Relaxed structures: ScIrGa

Films of ScIrGa with (100) faces were cut to different thicknesses. Each has the bulk's composition, and bare surfaces. Indices refer to the conventional cell of the ordered crystal (Pnma). The in-plane lattice was held at the bulk's, and all atoms relaxed.

The (100) surface of ScIrGa (Pnma), 6.3 Å film, relaxed in r2SCAN:
12
Lattice="4.2697 0 0 0 7.4902 0 0 0 19.0236" pbc="T T F"
Sc 1.067 5.257 6.766
Ga 1.067 0.54 7.427
Ir 3.202 6.608 7.831
Ir 1.067 2.94 8.024
Ga 3.202 4.205 8.484
Sc 3.202 1.449 9.256
Sc 1.067 6.042 9.768
Ga 1.067 3.285 10.539
Ir 3.202 4.55 10.999
Ir 1.067 0.883 11.193
Ga 3.202 6.951 11.597
Sc 3.202 2.233 12.258

The (100) surface of ScIrGa (Pnma), 6.3 Å film, relaxed in PBEsol:
12
Lattice="4.2506 0 0 0 7.4849 0 0 0 19.0236" pbc="T T F"
Sc 1.063 5.257 6.799
Ga 1.063 0.536 7.461
Ir 3.188 6.603 7.869
Ir 1.063 2.942 8.029
Ga 3.188 4.195 8.491
Sc 3.188 1.453 9.255
Sc 1.063 6.031 9.768
Ga 1.063 3.29 10.532
Ir 3.188 4.543 10.994
Ir 1.063 0.882 11.154
Ga 3.188 6.948 11.563
Sc 3.188 2.227 12.225

The (100) surface of ScIrGa (Pnma), 9.5 Å film, relaxed in r2SCAN:
18
Lattice="4.2697 0 0 0 7.4902 0 0 0 22.1753" pbc="T T F"
Sc 1.067 5.223 6.712
Ga 1.067 0.54 7.396
Ir 3.202 6.588 7.759
Ir 1.067 2.937 8.042
Ga 3.202 4.201 8.474
Sc 3.202 1.426 9.293
Sc 1.067 6.068 9.667
Ga 1.067 3.234 10.548
Ir 1.067 0.793 11.113
Ir 3.202 4.538 11.062
Ga 3.202 6.979 11.627
Sc 3.202 2.323 12.508
Sc 1.067 5.171 12.882
Ga 1.067 0.456 13.701
Ir 3.202 6.682 14.133
Ir 1.067 2.843 14.416
Ga 3.202 4.285 14.779
Sc 3.202 1.478 15.463

The (100) surface of ScIrGa (Pnma), 9.5 Å film, relaxed in PBEsol:
18
Lattice="4.2506 0 0 0 7.4849 0 0 0 22.1753" pbc="T T F"
Sc 1.063 5.226 6.773
Ga 1.063 0.54 7.457
Ir 3.188 6.583 7.825
Ir 1.063 2.94 8.076
Ga 3.188 4.191 8.509
Sc 3.188 1.435 9.308
Sc 1.063 6.047 9.69
Ga 1.063 3.234 10.575
Ir 1.063 0.792 11.094
Ir 3.188 4.534 11.082
Ga 3.188 6.977 11.601
Sc 3.188 2.304 12.486
Sc 1.063 5.177 12.867
Ga 1.063 0.449 13.666
Ir 3.188 6.683 14.099
Ir 1.063 2.84 14.351
Ga 3.188 4.283 14.718
Sc 3.188 1.483 15.403

The (100) surface of ScIrGa (Pnma), 12.6 Å film, relaxed in r2SCAN:
24
Lattice="4.2697 0 0 0 7.4902 0 0 0 25.327" pbc="T T F"
Sc 1.067 5.232 6.71
Ga 1.067 0.553 7.39
Ir 3.202 6.591 7.763
Ir 1.067 2.943 8.028
Ga 3.202 4.2 8.447
Sc 3.202 1.437 9.287
Sc 1.067 6.091 9.653
Ga 1.067 3.232 10.528
Ir 3.202 4.564 11.026
Ir 1.067 0.799 11.117
Ga 3.202 6.999 11.644
Sc 3.202 2.337 12.528
Sc 1.067 5.153 12.799
Ga 1.067 0.491 13.683
Ir 3.202 6.691 14.21
Ir 1.067 2.927 14.301
Ga 3.202 4.258 14.799
Sc 3.202 1.399 15.674
Sc 1.067 6.053 16.04
Ga 1.067 3.29 16.88
Ir 3.202 4.548 17.299
Ir 1.067 0.899 17.564
Ga 3.202 6.937 17.937
Sc 3.202 2.258 18.617

The (100) surface of ScIrGa (Pnma), 12.6 Å film, relaxed in PBEsol:
24
Lattice="4.2506 0 0 0 7.4849 0 0 0 25.327" pbc="T T F"
Sc 1.063 5.231 6.787
Ga 1.063 0.55 7.464
Ir 3.188 6.585 7.841
Ir 1.063 2.943 8.079
Ga 3.188 4.191 8.502
Sc 3.188 1.441 9.324
Sc 1.063 6.076 9.696
Ga 1.063 3.233 10.571
Ir 1.063 0.799 11.125
Ir 3.188 4.561 11.064
Ga 3.188 6.997 11.646
Sc 3.188 2.321 12.522
Sc 1.063 5.164 12.805
Ga 1.063 0.488 13.681
Ir 3.188 6.685 14.202
Ir 1.063 2.924 14.263
Ga 3.188 4.251 14.756
Sc 3.188 1.409 15.631
Sc 1.063 6.043 16.003
Ga 1.063 3.293 16.825
Ir 3.188 4.542 17.248
Ir 1.063 0.899 17.486
Ga 3.188 6.934 17.863
Sc 3.188 2.254 18.54
